Relaxed structures: CdHgSe2

The amount of Al in CdHgSe2 was varied, by putting it in place of one Hg atom in cells of 32 and 16 atoms. In each cell the atoms and the lattice relaxed.

Al substituting for Hg in CdHgSe2 (Pmn21), 12.5% Al, relaxed in PBE:
32
Lattice="0 8.7208 6.1767 0 -8.7705 6.2468 8.8379 -0.0249 6.2118" pbc="T T T"
Hg 2.209 -1.157 3.141
Se 0.007 -5.41 4.647
Se 4.453 -1.133 4.65
Cd 0.058 5.444 6.148
Hg 4.462 1.048 6.236
Hg 0.042 -7.551 6.269
Cd 4.431 -3.247 6.261
Se 6.667 -3.343 7.712
Se 2.209 5.345 7.725
Se 2.209 -7.683 7.84
Se 6.66 1.044 7.769
Se 2.209 -3.148 7.89
Se 2.209 0.841 7.901
Cd 6.629 -5.492 9.328
Al 2.209 -1.152 9.343
Hg 6.568 -1.163 9.326
Cd 2.209 3.172 9.315
Cd 6.628 3.253 9.293
Cd 2.209 -5.479 9.377
Se 0.218 -1.137 10.77
Se 4.201 -1.137 10.77
Se 8.835 3.221 10.835
Se 4.412 3.311 10.824
Se 4.422 -5.525 10.87
Se 8.804 -1.158 10.862
Cd 4.361 -3.326 12.395
Hg 8.795 1.023 12.448
Hg 4.377 1.17 12.446
Cd 8.825 -3.272 12.473
Se 6.59 -3.368 13.924
Se 6.597 1.019 13.98
Hg 6.689 -1.188 15.537

Al substituting for Hg in CdHgSe2 (Pmn21), 25% Al, relaxed in PBE:
16
Lattice="-4.4147 0.0291 -6.1839 4.4147 0.0291 -6.1839 0 -8.7413 0.0413" pbc="T T T"
Cd -2.207 -5.445 -9.235
Cd 2.207 -5.432 -9.189
Se 0.191 -1.07 -7.869
Se -0.022 -5.379 -7.705
Cd 0.038 -3.176 -6.183
Cd 4.377 -3.176 -6.183
Hg 0.029 -7.581 -6.114
Hg 4.386 -7.581 -6.114
Se 2.207 -3.336 -4.653
Se 2.207 -7.659 -4.558
Se -2.207 -3.108 -4.576
Se -2.207 -7.823 -4.461
Al -2.207 -1.114 -3.095
Hg 2.207 -1.135 -3.102
Se -0.191 -1.099 -1.685
Se 0.022 -5.408 -1.521
